Relaxed structures: SrTiO3

One point defect at a time was put into SrTiO3: O vacancy (4-fold site); Sr vacancy; Li interstitial. The perfect cell has 40 atoms. Its lattice was held, and the atoms relaxed.

A neutral O vacancy (4-fold site) in SrTiO3 (P4mm), 40-atom cell, relaxed in PBE (VASP):
{"group": "Fmm2", "cell": {"a": 15.73, "b": 15.73, "c": 7.966}, "sites": [["O", "4a", 0, 0, 0.6611], ["O", "8b", 0.25, 0.25, 0.1612], ["O", "8c", 0, 0.1174, 0.9173], ["O", "8c", 0, 0.1174, 0.405], ["O", "8c", 0, 0.2486, 0.6611], ["O", "8d", 0.2458, 0, 0.6612], ["O", "16e", 0.1215, 0.1156, 0.1612], ["O", "16e", 0.1246, 0.1264, 0.6612], ["O", "16e", 0.25, 0.1256, 0.4112], ["Sr", "8d", 0.1298, 0, 0.4168], ["Sr", "8d", 0.1298, 0, 0.9054], ["Sr", "16e", 0.1299, 0.25, 0.4111], ["Ti", "8c", 0, 0.12, 0.6612], ["Ti", "8c", 0, 0.1368, 0.1611], ["Ti", "16e", 0.2489, 0.1242, 0.6611]]}

A neutral Sr vacancy in SrTiO3 (P4mm), 40-atom cell, spin-polarized, relaxed in PBE (VASP):
{"group": "I4mm", "cell": {"a": 11.123, "c": 7.966}, "sites": [["O", "8c", 0.1283, 0.1283, 0.0229], ["O", "8c", 0.1287, 0.1287, 0.54], ["O", "8d", 0, 0.2524, 0.7792], ["O", "8d", 0, 0.2559, 0.281], ["O", "16e", 0.1241, 0.3752, 0.0306], ["Sr", "2a", 0, 0, 0.7932], ["Sr", "4b", 0, 0.5, 0.2916], ["Sr", "8c", 0.2475, 0.2475, 0.292], ["Ti", "8d", 0, 0.2469, 0.0482], ["Ti", "8d", 0, 0.247, 0.5428]]}

A neutral Li interstitial in SrTiO3 (P4mm), 40-atom cell, relaxed in PBE (VASP):
{"group": "I4mm", "cell": {"a": 11.123, "c": 7.966}, "sites": [["Li", "2a", 0, 0, 0.0362], ["O", "8c", 0.1214, 0.1214, 0.0361], ["O", "8c", 0.1245, 0.1245, 0.5362], ["O", "8d", 0, 0.2509, 0.2868], ["O", "8d", 0, 0.251, 0.7855], ["O", "16e", 0.125, 0.3739, 0.0362], ["Sr", "2a", 0, 0, 0.3304], ["Sr", "2a", 0, 0, 0.7421], ["Sr", "4b", 0, 0.5, 0.2863], ["Sr", "8c", 0.25, 0.25, 0.2863], ["Ti", "8d", 0, 0.2507, 0.0363], ["Ti", "8d", 0, 0.2542, 0.5363]]}
